Crystal record: H2InFeS4 (Pm)

This crystal was built from H2InFeO4 (Amm2; itself made from HFeO2 by substitution) by replacing O by S.

PBEsol: plane-wave DFT (VASP), gave the structure

Computing times, on virtual CPUs of a shared server
Method | k-points | One run
PBEsol (VASP) | 5×5×4 | 2.3 min on 4 CPUs
One run is the wall time to compute the 16-atom cell from scratch, at fixed geometry with those k-points, plus any analysis of its bands, orbitals and charges, which differs between methods.

To within 0.02 Å, the relaxed crystal has the higher symmetry Amm2. In a test of crystals so near a higher symmetry, about one in twenty had stopped over 1 meV per atom short of its minimum. The density of states is a broadened average over interpolated bands, and can be 20% or more from the value at the Fermi level itself. The properties listed below are for a state with no moment on Fe. The formation energy's elemental references include the S8 molecule.

data_H2InFeS4
_symmetry_space_group_name_H-M 'Pm'
_symmetry_Int_Tables_number 6
_cell_length_a 3.55
_cell_length_b 4.473
_cell_length_c 8.444
_cell_angle_alpha 90
_cell_angle_beta 102.08
_cell_angle_gamma 90
loop_
_atom_site_label
_atom_site_fract_x
_atom_site_fract_y
_atom_site_fract_z
H1 0.9779 0.226 0.9567
S1 0.7436 0 0.4868
S2 0.3094 0.5 0.6191
S3 0.9157 0 0.8325
S4 0.0711 0.5 0.1401
Fe1 0.3314 0 0.6632
In1 0.673 0.5 0.3448

Property | PBEsol
Formation energy (eV/atom) | −0.289
Volume per atom (Å³) | 16.39
Density of states within 0.4 eV of E_F (states/eV per atom) | 0.36

It has no band gap in PBEsol, and the states at the Fermi level are mainly Fe d and S p. Local-orbital LDA in the program CP2K disagrees on the formation energy, giving −0.443 eV/atom.